Relaxed structures: VRuCoNi

One point defect at a time was put into VRuCoNi: V vacancy; Ni vacancy; Co-on-Ru antisite. The perfect cell has 32 atoms. Its lattice was held, and the atoms relaxed.

A neutral V vacancy in VRuCoNi (Pmmm), 32-atom cell, spin-polarized, relaxed in r2SCAN (doubtful):
{"group": "Fmmm", "cell": {"a": 7.39, "b": 14.274, "c": 14.471}, "sites": [["Co", "16j", 0.25, 0.25, 0.1256], ["Co", "16n", 0.2487, 0, 0.1237], ["Ni", "16k", 0.25, 0.1243, 0.25], ["Ni", "16o", 0.2491, 0.1244, 0], ["Ru", "16m", 0, 0.1225, 0.1219], ["Ru", "16m", 0, 0.1253, 0.3746], ["V", "4b", 0, 0, 0.5], ["V", "8c", 0, 0.25, 0.25], ["V", "8h", 0, 0.2478, 0.5], ["V", "8i", 0, 0, 0.251]]}

A neutral V vacancy in VRuCoNi (Pmmm), 32-atom cell, spin-polarized, relaxed in PBEsol:
{"group": "Fmmm", "cell": {"a": 7.343, "b": 14.063, "c": 14.279}, "sites": [["Co", "16k", 0.25, 0.125, 0.25], ["Co", "16o", 0.2481, 0.1248, 0.5], ["Ni", "16j", 0.25, 0.25, 0.1251], ["Ni", "16n", 0.2489, 0, 0.375], ["Ru", "16m", 0, 0.1211, 0.1197], ["Ru", "16m", 0, 0.125, 0.3741], ["V", "4b", 0, 0, 0.5], ["V", "8c", 0, 0.25, 0.25], ["V", "8h", 0, 0.2471, 0.5], ["V", "8i", 0, 0, 0.2496]]}

A neutral Ni vacancy in VRuCoNi (Pmmm), 32-atom cell, spin-polarized, relaxed in r2SCAN (doubtful):
{"group": "Fmmm", "cell": {"a": 7.39, "b": 14.274, "c": 14.471}, "sites": [["Co", "16m", 0, 0.1248, 0.3756], ["Co", "16m", 0, 0.1248, 0.125], ["Ni", "4b", 0, 0, 0.5], ["Ni", "8c", 0, 0.25, 0.25], ["Ni", "8h", 0, 0.2498, 0.5], ["Ni", "8i", 0, 0, 0.2518], ["Ru", "16j", 0.25, 0.25, 0.125], ["Ru", "16n", 0.245, 0, 0.1232], ["V", "16k", 0.25, 0.1256, 0.25], ["V", "16o", 0.2478, 0.1233, 0]]}

A neutral Ni vacancy in VRuCoNi (Pmmm), 32-atom cell, spin-polarized, relaxed in PBEsol:
{"group": "Fmmm", "cell": {"a": 7.343, "b": 14.063, "c": 14.279}, "sites": [["Co", "16m", 0, 0.1242, 0.1246], ["Co", "16m", 0, 0.127, 0.3731], ["Ni", "4a", 0, 0, 0], ["Ni", "8c", 0, 0.25, 0.25], ["Ni", "8h", 0, 0.2466, 0], ["Ni", "8i", 0, 0, 0.2494], ["Ru", "16k", 0.25, 0.1253, 0.25], ["Ru", "16o", 0.2394, 0.1213, 0.5], ["V", "16j", 0.25, 0.25, 0.1253], ["V", "16n", 0.244, 0, 0.3767]]}

A neutral Co-on-Ru antisite in VRuCoNi (Pmmm), 32-atom cell, spin-polarized, relaxed in r2SCAN (doubtful):
{"group": "Fmmm", "cell": {"a": 7.39, "b": 14.274, "c": 14.471}, "sites": [["Co", "4a", 0, 0, 0], ["Co", "16k", 0.25, 0.1249, 0.25], ["Co", "16o", 0.2436, 0.1232, 0], ["Ni", "16j", 0.25, 0.25, 0.1245], ["Ni", "16n", 0.2456, 0, 0.1239], ["Ru", "4b", 0, 0, 0.5], ["Ru", "8c", 0, 0.25, 0.25], ["Ru", "8h", 0, 0.2484, 0.5], ["Ru", "8i", 0, 0, 0.2509], ["V", "16m", 0, 0.1247, 0.1251], ["V", "16m", 0, 0.1248, 0.3755]]}

A neutral Co-on-Ru antisite in VRuCoNi (Pmmm), 32-atom cell, spin-polarized, relaxed in PBEsol:
{"group": "Fmmm", "cell": {"a": 7.343, "b": 14.063, "c": 14.279}, "sites": [["Co", "4a", 0, 0, 0], ["Co", "16j", 0.25, 0.25, 0.1248], ["Co", "16n", 0.2455, 0, 0.1237], ["Ni", "16k", 0.25, 0.1249, 0.25], ["Ni", "16o", 0.2456, 0.1234, 0], ["Ru", "4b", 0, 0, 0.5], ["Ru", "8c", 0, 0.25, 0.25], ["Ru", "8h", 0, 0.2489, 0.5], ["Ru", "8i", 0, 0, 0.2513], ["V", "16m", 0, 0.1235, 0.1239], ["V", "16m", 0, 0.1251, 0.375]]}
